Tetragonal NbNi from first principles

This crystal was built from NbPt (P4/mmm) by replacing Pt by Ni.

r2SCAN: meta-GGA DFT (our DFT code), gave the structure
PBEsol: plane-wave DFT (our DFT code), relaxed for itself

Computing times, on virtual CPUs of a shared AMD EPYC server
Method | k-points | One run
r2SCAN (our DFT code) | 13×13×9 | 19 s on 1 CPU
PBEsol (our DFT code) | 13×13×9 | 10 s on 1 CPU
r2SCAN+SOC (our DFT code) | 13×13×9 | 26 s on 1 CPU
HSE06 (our DFT code) | 11×11×7 | 23 s on 2 CPUs
RPA@r2SCAN (VASP) | n/a | not given
One run is the wall time to compute the 2-atom cell from scratch, at fixed geometry with those k-points, plus any analysis of its bands, orbitals and charges, which differs between methods. The RPA's time for a cell covers about twenty starts of its program, on the primitive cell and several k-meshes, which count as one run.

The properties listed below are for a state with no moment on Ni. The plasma energy is the unscreened one, from the bands' slopes on the Fermi surface, which was sampled on a fine grid of its own, and not on the k-mesh. It is not the plasmon's energy, which is shifted by transitions between bands. Among metals that have been measured, Drude fits to optical data mostly come within 10% of such values for simple and noble metals. They are up to about 40% lower for transition metals and their compounds, and lower still for strongly correlated ones. The mean over directions is a root mean square. The resistivity is only the part that phonons cause in a perfect, ordered crystal, by the Boltzmann equation with harmonic phonons and no thermal expansion. In tests, half of 74 compounds measured 1.1 to 2 times r2SCAN's value, or 1.2 to 2.1 times PBEsol's, in part from their defects. A quarter measured more, carbides often several times as much, and a few about a third less than was computed. The mean over directions is the inverse of the mean conductivity, and is near a polycrystal's value.

The crystal is tetragonal (P4/mmm). Its primitive cell in JSON:
{"lattice_angstrom": [[2.716, 0.0, 0.0], [0.0, 2.716, 0.0], [0.0, 0.0, 3.8046]], "species": ["Nb", "Ni"], "fractional": [[0.0, 0.0, 0.0], [0.5, 0.5, 0.5]]}

At 0 K, r2SCAN finds no imaginary vibration in a supercell of 150 atoms. The RPA's numerical error is about 5 meV per atom in a crystal with a clear gap and 15 in one without, or at times three times that, so it doesn't resolve smaller differences. Its formation energies count from magnetic elements whose own energies can be 0.1 to 0.2 eV per atom off. In RPA@r2SCAN (VASP), at the r2SCAN geometry, this crystal's formation energy from the elements is −0.107 eV/atom.

Property | Method and value
Formation energy (eV/atom) | r2SCAN gives −0.130, PBEsol gives −0.169
Volume per atom (Å³) | r2SCAN gives 14.03, PBEsol gives 13.78
Resistivity from phonons at 300 K (mean over directions), in μΩ cm | r2SCAN gives 15.2, PBEsol gives 14.3
Drude plasma energy (mean over directions), in eV | r2SCAN gives 6.71, PBEsol gives 6.69

It has no band gap in r2SCAN, and the states at the Fermi level are mainly Nb d and Ni d. It has none in HSE06 either.